Relaxed structures: TiC

Films of TiC with (0001) faces were cut to different thicknesses. Each has the bulk's composition, and bare surfaces. The in-plane lattice was held at the bulk's, and all atoms relaxed.

The (0001) surface of TiC (P63/mmc), 4.3 Å film, relaxed in PBE (GPAW):
4
Lattice="3.6146 0 0 -1.8073 3.1303 0 0 0 15.1462" pbc="T T F"
Ti 1.807 1.043 6.566
C 0 2.087 6.562
C 1.807 1.043 8.585
Ti 0 2.087 8.58

The (0001) surface of TiC (P63/mmc), 8.6 Å film, relaxed in PBE (GPAW):
8
Lattice="3.6146 0 0 -1.8073 3.1303 0 0 0 19.4386" pbc="T T F"
C 0 2.087 6.543
Ti 1.807 1.043 6.558
C 1.807 1.043 8.624
Ti 0 2.087 8.645
Ti 1.807 1.043 10.794
C 0 2.087 10.814
C 1.807 1.043 12.896
Ti 0 2.087 12.881

The (0001) surface of TiC (P63/mmc), 12.9 Å film, relaxed in PBE (GPAW):
12
Lattice="3.6146 0 0 -1.8073 3.1303 0 0 0 23.731" pbc="T T F"
C 0 2.087 6.539
Ti 1.807 1.043 6.553
C 1.807 1.043 8.622
Ti 0 2.087 8.642
Ti 1.807 1.043 10.79
C 0 2.087 10.794
C 1.807 1.043 12.937
Ti 0 2.087 12.941
Ti 1.807 1.043 15.089
C 0 2.087 15.109
C 1.807 1.043 17.192
Ti 0 2.087 17.178

The (0001) surface of TiC (P63/mmc), 17.2 Å film, relaxed in PBE (GPAW):
16
Lattice="3.6146 0 0 -1.8073 3.1303 0 0 0 28.0234" pbc="T T F"
C 0 2.087 6.534
Ti 1.807 1.043 6.551
C 1.807 1.043 8.62
Ti 0 2.087 8.638
Ti 1.807 1.043 10.785
C 0 2.087 10.792
C 1.807 1.043 12.937
Ti 0 2.087 12.937
Ti 1.807 1.043 15.087
C 0 2.087 15.087
C 1.807 1.043 17.232
Ti 0 2.087 17.238
Ti 1.807 1.043 19.385
C 0 2.087 19.403
C 1.807 1.043 21.49
Ti 0 2.087 21.472
